Pb4H8N2S2 (C2/c)

This crystal was derived from C4H8N2S2 (C2/c) by replacing C by Pb.

r2SCAN+rVV10: meta-GGA DFT (our DFT code), gave the structure
G0W0@r2SCAN: many-body GW (VASP), at the r2SCAN+rVV10 geometry
rVV10: plane-wave DFT (our DFT code), relaxed for itself

Computing times, on virtual CPUs of a shared AMD EPYC server
Method | k-points | One run
r2SCAN+rVV10 (our DFT code) | 3×3×2 | 62 s on 2 CPUs
rVV10 (our DFT code) | 3×3×2 | 58 s on 1 CPU
TASK (VASP) | 3×3×2 | not given
r2SCAN+rVV10+SOC (our DFT code) | 3×3×2 | 44 s on 4 CPUs
M06-SX (VASP) | 2×2×1 | not given
HSE06 (VASP) | 2×2×1 | not given
G0W0@r2SCAN (VASP) | 2×2×1 | not given
evGW0@PBEsol (VASP) | 2×2×1 | not given
One run is the wall time to compute the 32-atom cell from scratch, at fixed geometry with those k-points, plus any analysis of its bands, orbitals and charges, which differs between methods.

An atom moved by 3.1 Å as the cell relaxed, so its bonds may not be those that it was built with. The cell's proportions changed by 24% as it relaxed. The G0W0@r2SCAN k-mesh misses a band edge, which was reached by a step of 0.12 eV along the r2SCAN+rVV10 bands. Spin-orbit coupling is left out of the properties listed below, though the crystal holds Pb. The formation energy's elemental references include the S8 molecule.

Monoclinic, C2/c (No. 15), with a = 12.891 Å, b = 6.095 Å, c = 13.538 Å, β = 104.6°
H 8f (0.0944, 0.192, 0.5385), 8f (0.3761, 0.231, 0.0244), 8f (0.2755, 0.005, 0.1596), 8f (0.0484, 0.079, 0.1813)
Pb 8f (0.0409, 0.630, 0.1313), 8f (0.3248, 0.498, 0.0798)
N 8f (0.0036, 0.036, 0.8039)
S 8f (0.2610, 0.191, 0.2086)

At 0 K, rVV10 finds no imaginary vibration at the zone centre. In r2SCAN+rVV10 it is unstable against its elements.

Property | r2SCAN+rVV10 | G0W0@r2SCAN | rVV10
Band gap (eV) | 2.10 | 2.76 | 1.75
Formation energy (eV/atom) | 0.038 | n/a | 0.063
Volume per atom (Å³) | 16.09 | n/a | 16.62
Bulk modulus (GPa) | 14 | n/a | 14

In r2SCAN+rVV10 the gap is indirect; the conduction edge is mainly Pb p. The self-consistent evGW0@PBEsol in the program VASP gives a band gap of 2.65 eV.